Relaxed structures: YSc2In2N5

In YSc2In2N5, every In atom was replaced by Al or Ga. Each began in the structure of YSc2In2N5, and the atoms and the lattice relaxed within its symmetry.

YSc2Ga2N5 (R3m), held on the lattice of YSc2In2N5, relaxed in PBE:
{"group": "R3m", "cell": {"a": 3.327, "c": 39.874}, "sites": [["Ga", "3a", 0, 0, 0.1984], ["Ga", "3a", 0, 0, 0.4024], ["N", "3a", 0, 0, 0.0985], ["N", "3a", 0, 0, 0.3021], ["N", "3a", 0, 0, 0.4977], ["N", "3a", 0, 0, 0.7019], ["N", "3a", 0, 0, 0.8941], ["Sc", "3a", 0, 0, 0.0048], ["Sc", "3a", 0, 0, 0.8004], ["Y", "3a", 0, 0, 0.5997]]}
